Computed properties of HfMnIr2Co2Al2 (P-4m2)

The starting structure is a calculated one from the Open Quantum Materials Database.

Method
The geometry is from PBEsol (VASP, 500 eV cutoff) under symmetry constraints. Values from the machine-learned potential MACE-MPA-0 follow a separate relaxation.

Computing times, on virtual CPUs of a shared AMD EPYC server
Method | k-points | One run
PBEsol (VASP) | 9×9×6 | not given
r2SCAN (VASP) | 9×9×6 | not given
RPA@PBEsol (VASP) | n/a | not given
MACE-MPA-0 | n/a | under 1 s on 1 CPU
PBEsol+DMFT (w2dynamics) | 10×10×8 | 13 min on 8 CPUs
One run is the wall time to compute the 8-atom cell from scratch, at fixed geometry with those k-points, plus any analysis of its bands, orbitals and charges, which differs between methods. The RPA's time for a cell covers about twenty starts of its program, on the primitive cell and several k-meshes, which count as one run. DMFT's k-points and times are for primitive cells, which can have fewer atoms, and one run covers its bands and all the iterations of its loop.

The formation energy's elemental references include antiferromagnetic fcc Mn. The density of states is a broadened average over interpolated bands, and can be 20% or more from the value at the Fermi level itself. Bulk HfMnIr2Co2Al2 was computed with parallel spins. At its relaxed geometry under PBEsol, one antiparallel start ends about 40 meV per magnetic atom higher, and no other order was tried.

Structure
The crystal is tetragonal (P-4m2). Its primitive cell in POSCAR format:
HfMnIr2Co2Al2
1.0
4.2001 0 0
0 4.2001 0
0 0 6.0938
Al Mn Co Hf Ir
2 1 2 1 2
Direct
0.5 0.5 0
0 0 0.5
0.5 0.5 0.5
0 0.5 0.2648
0.5 0 0.7352
0 0 0
0 0.5 0.7388
0.5 0 0.2612

Properties
Formation energy (eV/atom): PBEsol gives −0.643, MACE-MPA-0 gives −0.625
Spin moment per atom (μB): PBEsol gives 0.63
Volume per atom (Å³): PBEsol gives 13.44, MACE-MPA-0 gives 13.85
Bulk modulus (GPa): MACE-MPA-0 gives 196
Density of states at E_F (states/eV per atom): PBEsol gives 0.20

It has no band gap in PBEsol, and the states at the Fermi level are mainly Co d and Ir d. Dynamical mean-field theory (PBEsol+DMFT in w2dynamics; U = 7.3 eV and J = 0.88 eV on Co d; U = 6 eV and J = 0.76 eV on Mn d) describes the paramagnet at 600 K. Such results depend on U and J. The paramagnet is a metal whose carriers scatter off the localised d electrons of Mn, so no mass enhancement is given. It has unscreened d moments of up to 3.5 μB.

Stability
At 0 K, MACE-MPA-0 finds no imaginary vibration in a supercell of 64 atoms. The RPA's numerical error is about 5 meV per atom in a crystal with a clear gap and 15 in one without (40 in a magnetic metal), or at times three times that, so it doesn't resolve smaller differences. Its formation energies count from magnetic elements whose own energies can be 0.1 to 0.2 eV per atom off. In RPA@PBEsol (VASP), at the PBEsol geometry and so with some strain energy, this crystal's formation energy from the elements is −0.634 eV/atom.